Relaxed structures: RhIrO4

Films of RhIrO4 with (010) faces were cut to different thicknesses. Each has the bulk's composition, and bare surfaces. Indices refer to the conventional cell of the ordered crystal (Cmmm). On the tetragonal axes of the simpler crystal in which Rh and Ir aren't told apart, (010) is of the type {110}. The in-plane lattice was held at the bulk's, and all atoms relaxed.

The (010) surface of RhIrO4 (Cmmm), 6.4 Å film, relaxed in PBE (VASP):
12
Lattice="3.1515 0 0 0 6.3885 0 0 0 18.6811" pbc="T T F"
O 0 0 6.435
Ir 1.576 0 7.636
O 1.576 1.965 7.671
O 1.576 4.423 7.671
Rh 0 3.194 7.844
O 0 0 8.87
O 0 3.194 9.812
Rh 0 0 10.837
O 1.576 1.229 11.011
Ir 1.576 3.194 11.045
O 1.576 5.16 11.011
O 0 3.194 12.247

The (010) surface of RhIrO4 (Cmmm), 9.7 Å film, relaxed in PBE (VASP):
18
Lattice="3.1515 0 0 0 6.3885 0 0 0 21.9036" pbc="T T F"
O 0 0 6.496
O 1.576 1.967 7.63
O 1.576 4.422 7.63
Ir 1.576 0 7.687
Rh 0 3.194 7.771
O 0 0 8.937
O 0 3.194 9.722
Rh 0 0 10.952
O 1.576 1.243 10.952
Ir 1.576 3.194 10.952
O 1.576 5.146 10.952
O 0 3.194 12.181
O 0 0 12.967
Rh 0 3.194 14.133
Ir 1.576 0 14.217
O 1.576 1.967 14.273
O 1.576 4.422 14.273
O 0 0 15.408

The (010) surface of RhIrO4 (Cmmm), 12.9 Å film, relaxed in PBE (VASP):
24
Lattice="3.1515 0 0 0 6.3885 0 0 0 25.126" pbc="T T F"
O 0 0 6.473
O 1.576 1.967 7.645
O 1.576 4.422 7.645
Ir 1.576 0 7.665
Rh 0 3.194 7.803
O 0 0 8.91
O 0 3.194 9.761
Rh 0 0 10.904
O 1.576 1.243 10.925
O 1.576 5.146 10.925
Ir 1.576 3.194 10.984
O 0 3.194 12.221
O 0 0 12.905
Ir 1.576 0 14.142
O 1.576 1.951 14.201
Rh 0 3.194 14.222
O 1.576 4.437 14.201
O 0 0 15.365
O 0 3.194 16.216
Rh 0 0 17.323
O 1.576 1.227 17.481
Ir 1.576 3.194 17.461
O 1.576 5.161 17.481
O 0 3.194 18.653
